Relaxed structures: La2Zn5Ga3

In La2Zn5Ga3, every Ga atom was replaced by Al, In or Sn. Each began in the structure of La2Zn5Ga3, and the atoms and the lattice relaxed within its symmetry.

La2Zn5Ga3 (P-4m2), relaxed in PBEsol (our DFT code):
{"group": "P-4m2", "cell": {"a": 4.264, "c": 10.433}, "sites": [["Ga", "1d", 0, 0, 0.5], ["Ga", "2g", 0, 0.5, 0.6399], ["La", "2g", 0, 0.5, 0.2487], ["Zn", "1a", 0, 0, 0], ["Zn", "1b", 0.5, 0.5, 0], ["Zn", "1c", 0.5, 0.5, 0.5], ["Zn", "2g", 0, 0.5, 0.8751]]}

La2Zn5Ga3 (P-4m2), relaxed in SOGGA (VASP):
{"group": "P-4m2", "cell": {"a": 4.245, "c": 10.401}, "sites": [["Ga", "1d", 0, 0, 0.5], ["Ga", "2g", 0, 0.5, 0.6399], ["La", "2g", 0, 0.5, 0.2489], ["Zn", "1a", 0, 0, 0], ["Zn", "1b", 0.5, 0.5, 0], ["Zn", "1c", 0.5, 0.5, 0.5], ["Zn", "2g", 0, 0.5, 0.8748]]}

La2Zn5Ga3 (P-4m2), relaxed in r2SCAN+SOC (our DFT code):
{"group": "P-4m2", "cell": {"a": 4.302, "c": 10.537}, "sites": [["Ga", "1d", 0, 0, 0.5], ["Ga", "2g", 0, 0.5, 0.6389], ["La", "2g", 0, 0.5, 0.2488], ["Zn", "1a", 0, 0, 0], ["Zn", "1b", 0.5, 0.5, 0], ["Zn", "1c", 0.5, 0.5, 0.5], ["Zn", "2g", 0, 0.5, 0.8751]]}

La2Zn5Ga3 (P-4m2), relaxed in HSE06 (our DFT code):
{"group": "P-4m2", "cell": {"a": 4.326, "c": 10.666}, "sites": [["Ga", "1d", 0, 0, 0.5], ["Ga", "2g", 0, 0.5, 0.639], ["La", "2g", 0, 0.5, 0.2515], ["Zn", "1a", 0, 0, 0], ["Zn", "1b", 0.5, 0.5, 0], ["Zn", "1c", 0.5, 0.5, 0.5], ["Zn", "2g", 0, 0.5, 0.8734]]}

La2Zn5Ga3 (P-4m2), relaxed in LDA (CP2K):
{"group": "P-4m2", "cell": {"a": 4.231, "c": 10.318}, "sites": [["Ga", "1d", 0, 0, 0.5], ["Ga", "2g", 0, 0.5, 0.6398], ["La", "2g", 0, 0.5, 0.2479], ["Zn", "1a", 0, 0, 0], ["Zn", "1b", 0.5, 0.5, 0], ["Zn", "1c", 0.5, 0.5, 0.5], ["Zn", "2g", 0, 0.5, 0.876]]}

La2Zn5Al3 (P-4m2), relaxed in PBEsol (our DFT code):
{"group": "P-4m2", "cell": {"a": 4.3, "c": 10.487}, "sites": [["Al", "1d", 0, 0, 0.5], ["Al", "2g", 0, 0.5, 0.6434], ["La", "2g", 0, 0.5, 0.243], ["Zn", "1a", 0, 0, 0], ["Zn", "1b", 0.5, 0.5, 0], ["Zn", "1c", 0.5, 0.5, 0.5], ["Zn", "2g", 0, 0.5, 0.8787]]}

La2Zn5Al3 (P-4m2), relaxed in SOGGA (VASP):
{"group": "P-4m2", "cell": {"a": 4.287, "c": 10.452}, "sites": [["Al", "1d", 0, 0, 0.5], ["Al", "2g", 0, 0.5, 0.6439], ["La", "2g", 0, 0.5, 0.2429], ["Zn", "1a", 0, 0, 0], ["Zn", "1b", 0.5, 0.5, 0], ["Zn", "1c", 0.5, 0.5, 0.5], ["Zn", "2g", 0, 0.5, 0.879]]}

La2Zn5Al3 (P-4m2), relaxed in r2SCAN+SOC (our DFT code):
{"group": "P-4m2", "cell": {"a": 4.342, "c": 10.558}, "sites": [["Al", "1d", 0, 0, 0.5], ["Al", "2g", 0, 0.5, 0.6418], ["La", "2g", 0, 0.5, 0.2438], ["Zn", "1a", 0, 0, 0], ["Zn", "1b", 0.5, 0.5, 0], ["Zn", "1c", 0.5, 0.5, 0.5], ["Zn", "2g", 0, 0.5, 0.8784]]}

La2Zn5Al3 (P-4m2), relaxed in LDA (CP2K):
{"group": "P-4m2", "cell": {"a": 4.267, "c": 10.341}, "sites": [["Al", "1d", 0, 0, 0.5], ["Al", "2g", 0, 0.5, 0.643], ["La", "2g", 0, 0.5, 0.2426], ["Zn", "1a", 0, 0, 0], ["Zn", "1b", 0.5, 0.5, 0], ["Zn", "1c", 0.5, 0.5, 0.5], ["Zn", "2g", 0, 0.5, 0.8793]]}

La2Zn5In3 (P-4m2), relaxed in PBEsol (our DFT code):
{"group": "P-4m2", "cell": {"a": 4.436, "c": 10.895}, "sites": [["In", "1d", 0, 0, 0.5], ["In", "2g", 0, 0.5, 0.6591], ["La", "2g", 0, 0.5, 0.2248], ["Zn", "1a", 0, 0, 0], ["Zn", "1b", 0.5, 0.5, 0], ["Zn", "1c", 0.5, 0.5, 0.5], ["Zn", "2g", 0, 0.5, 0.8942]]}

La2Zn5In3 (P-4m2), relaxed in SOGGA (VASP):
{"group": "P-4m2", "cell": {"a": 4.419, "c": 10.854}, "sites": [["In", "1d", 0, 0, 0.5], ["In", "2g", 0, 0.5, 0.6592], ["La", "2g", 0, 0.5, 0.2252], ["Zn", "1a", 0, 0, 0], ["Zn", "1b", 0.5, 0.5, 0], ["Zn", "1c", 0.5, 0.5, 0.5], ["Zn", "2g", 0, 0.5, 0.8942]]}

La2Zn5In3 (P-4m2), relaxed in r2SCAN+SOC (our DFT code):
{"group": "P-4m2", "cell": {"a": 4.48, "c": 11.008}, "sites": [["In", "1d", 0, 0, 0.5], ["In", "2g", 0, 0.5, 0.6579], ["La", "2g", 0, 0.5, 0.2243], ["Zn", "1a", 0, 0, 0], ["Zn", "1b", 0.5, 0.5, 0], ["Zn", "1c", 0.5, 0.5, 0.5], ["Zn", "2g", 0, 0.5, 0.8935]]}

La2Zn5In3 (P-4m2), relaxed in LDA (CP2K):
{"group": "P-4m2", "cell": {"a": 4.401, "c": 10.777}, "sites": [["In", "1d", 0, 0, 0.5], ["In", "2g", 0, 0.5, 0.6591], ["La", "2g", 0, 0.5, 0.2251], ["Zn", "1a", 0, 0, 0], ["Zn", "1b", 0.5, 0.5, 0], ["Zn", "1c", 0.5, 0.5, 0.5], ["Zn", "2g", 0, 0.5, 0.8953]]}

La2Zn5Sn3 (P-4m2), unstable to distortion according to a learned potential, relaxed in PBEsol (our DFT code):
{"group": "P-4m2", "cell": {"a": 4.545, "c": 10.668}, "sites": [["La", "2g", 0, 0.5, 0.222], ["Sn", "1d", 0, 0, 0.5], ["Sn", "2g", 0, 0.5, 0.6635], ["Zn", "1a", 0, 0, 0], ["Zn", "1b", 0.5, 0.5, 0], ["Zn", "1c", 0.5, 0.5, 0.5], ["Zn", "2g", 0, 0.5, 0.9025]]}

La2Zn5Sn3 (P-4m2), unstable to distortion according to a learned potential, relaxed in SOGGA (VASP):
{"group": "P-4m2", "cell": {"a": 4.521, "c": 10.627}, "sites": [["La", "2g", 0, 0.5, 0.2244], ["Sn", "1d", 0, 0, 0.5], ["Sn", "2g", 0, 0.5, 0.664], ["Zn", "1a", 0, 0, 0], ["Zn", "1b", 0.5, 0.5, 0], ["Zn", "1c", 0.5, 0.5, 0.5], ["Zn", "2g", 0, 0.5, 0.9028]]}

La2Zn5Sn3 (P-4m2), unstable to distortion according to a learned potential, relaxed in r2SCAN+SOC (our DFT code):
{"group": "P-4m2", "cell": {"a": 4.584, "c": 10.842}, "sites": [["La", "2g", 0, 0.5, 0.2154], ["Sn", "1d", 0, 0, 0.5], ["Sn", "2g", 0, 0.5, 0.6601], ["Zn", "1a", 0, 0, 0], ["Zn", "1b", 0.5, 0.5, 0], ["Zn", "1c", 0.5, 0.5, 0.5], ["Zn", "2g", 0, 0.5, 0.8985]]}

La2Zn5Sn3 (P-4m2), unstable to distortion according to a learned potential, relaxed in HSE06 (our DFT code):
{"group": "P-4m2", "cell": {"a": 4.6, "c": 10.915}, "sites": [["La", "2g", 0, 0.5, 0.2203], ["Sn", "1d", 0, 0, 0.5], ["Sn", "2g", 0, 0.5, 0.6596], ["Zn", "1a", 0, 0, 0], ["Zn", "1b", 0.5, 0.5, 0], ["Zn", "1c", 0.5, 0.5, 0.5], ["Zn", "2g", 0, 0.5, 0.8971]]}

La2Zn5Sn3 (P-4m2), unstable to distortion according to a learned potential, relaxed in LDA (CP2K):
{"group": "P-4m2", "cell": {"a": 4.507, "c": 10.537}, "sites": [["La", "2g", 0, 0.5, 0.2229], ["Sn", "1d", 0, 0, 0.5], ["Sn", "2g", 0, 0.5, 0.6622], ["Zn", "1a", 0, 0, 0], ["Zn", "1b", 0.5, 0.5, 0], ["Zn", "1c", 0.5, 0.5, 0.5], ["Zn", "2g", 0, 0.5, 0.9023]]}

La2Zn5Sn3 (P-4m2), held on the lattice of La2Zn5Ga3, relaxed in r2SCAN (our DFT code):
{"group": "P-4m2", "cell": {"a": 4.302, "c": 10.541}, "sites": [["La", "2g", 0, 0.5, 0.2262], ["Sn", "1d", 0, 0, 0.5], ["Sn", "2g", 0, 0.5, 0.6638], ["Zn", "1a", 0, 0, 0], ["Zn", "1b", 0.5, 0.5, 0], ["Zn", "1c", 0.5, 0.5, 0.5], ["Zn", "2g", 0, 0.5, 0.8986]]}

La2Zn5Sn3 (P-4m2), held on the lattice of La2Zn5Ga3, relaxed in PBEsol (our DFT code):
{"group": "P-4m2", "cell": {"a": 4.264, "c": 10.433}, "sites": [["La", "2g", 0, 0.5, 0.2299], ["Sn", "1d", 0, 0, 0.5], ["Sn", "2g", 0, 0.5, 0.6666], ["Zn", "1a", 0, 0, 0], ["Zn", "1b", 0.5, 0.5, 0], ["Zn", "1c", 0.5, 0.5, 0.5], ["Zn", "2g", 0, 0.5, 0.901]]}

La2Zn5Sn3 (P-4m2), held on the lattice of La2Zn5Ga3, relaxed in SOGGA (VASP):
{"group": "P-4m2", "cell": {"a": 4.245, "c": 10.401}, "sites": [["La", "2g", 0, 0.5, 0.2309], ["Sn", "1d", 0, 0, 0.5], ["Sn", "2g", 0, 0.5, 0.6668], ["Zn", "1a", 0, 0, 0], ["Zn", "1b", 0.5, 0.5, 0], ["Zn", "1c", 0.5, 0.5, 0.5], ["Zn", "2g", 0, 0.5, 0.9009]]}

La2Zn5Sn3 (P-4m2), held on the lattice of La2Zn5Ga3, relaxed in r2SCAN+SOC (our DFT code):
{"group": "P-4m2", "cell": {"a": 4.301, "c": 10.538}, "sites": [["La", "2g", 0, 0.5, 0.2261], ["Sn", "1d", 0, 0, 0.5], ["Sn", "2g", 0, 0.5, 0.6635], ["Zn", "1a", 0, 0, 0], ["Zn", "1b", 0.5, 0.5, 0], ["Zn", "1c", 0.5, 0.5, 0.5], ["Zn", "2g", 0, 0.5, 0.8985]]}

La2Zn5Sn3 (P-4m2), held on the lattice of La2Zn5Ga3, relaxed in LDA (CP2K):
{"group": "P-4m2", "cell": {"a": 4.232, "c": 10.314}, "sites": [["La", "2g", 0, 0.5, 0.2301], ["Sn", "1d", 0, 0, 0.5], ["Sn", "2g", 0, 0.5, 0.6643], ["Zn", "1a", 0, 0, 0], ["Zn", "1b", 0.5, 0.5, 0], ["Zn", "1c", 0.5, 0.5, 0.5], ["Zn", "2g", 0, 0.5, 0.8996]]}
